Relaxed structures: Sc3InN4

One point defect at a time was put into Sc3InN4: N vacancy (next to 2 In and 4 Sc); Sc vacancy (site 2 of 2); Sc-on-In antisite. The perfect cell has 32 atoms. Its lattice was held, and the atoms relaxed.

A neutral N vacancy (next to 2 In and 4 Sc) in Sc3InN4 (I4/mmm), 32-atom cell, relaxed in PBEsol (Quantum ESPRESSO):
{"group": "Fmmm", "cell": {"a": 9.016, "b": 9.016, "c": 18.111}, "sites": [["In", "8d", 0.25, 0, 0.25], ["In", "8h", 0, 0.2302, 0], ["N", "4b", 0, 0, 0.5], ["N", "8e", 0.25, 0.25, 0], ["N", "8f", 0.25, 0.25, 0.25], ["N", "8i", 0, 0, 0.2501], ["N", "16m", 0, 0.2498, 0.3695], ["N", "16n", 0.2483, 0, 0.1194], ["Sc", "8c", 0, 0.25, 0.25], ["Sc", "8g", 0.2334, 0, 0.5], ["Sc", "8i", 0, 0, 0.1317], ["Sc", "8i", 0, 0, 0.3737], ["Sc", "16j", 0.25, 0.25, 0.1246]]}

A neutral Sc vacancy (site 2 of 2) in Sc3InN4 (I4/mmm), 32-atom cell, spin-polarized, relaxed in PBEsol (Quantum ESPRESSO):
{"group": "I4/mmm", "cell": {"a": 6.376, "c": 18.111}, "sites": [["In", "4c", 0, 0.5, 0], ["In", "4e", 0, 0, 0.2523], ["N", "4e", 0, 0, 0.1272], ["N", "4e", 0, 0, 0.3783], ["N", "8f", 0.25, 0.25, 0.25], ["N", "8g", 0, 0.5, 0.129], ["N", "8h", 0.2372, 0.2372, 0.5], ["Sc", "2b", 0, 0, 0.5], ["Sc", "4d", 0, 0.5, 0.25], ["Sc", "16m", 0.2455, 0.2455, 0.1216]]}

A neutral Sc-on-In antisite in Sc3InN4 (I4/mmm), 32-atom cell, relaxed in PBEsol (Quantum ESPRESSO):
{"group": "I4/mmm", "cell": {"a": 6.376, "c": 18.111}, "sites": [["In", "2b", 0, 0, 0.5], ["In", "4d", 0, 0.5, 0.25], ["N", "4e", 0, 0, 0.1265], ["N", "4e", 0, 0, 0.3705], ["N", "8f", 0.25, 0.25, 0.25], ["N", "8g", 0, 0.5, 0.1203], ["N", "8h", 0.2437, 0.2437, 0], ["Sc", "2a", 0, 0, 0], ["Sc", "4c", 0, 0.5, 0], ["Sc", "4e", 0, 0, 0.25], ["Sc", "16m", 0.2496, 0.2496, 0.1246]]}
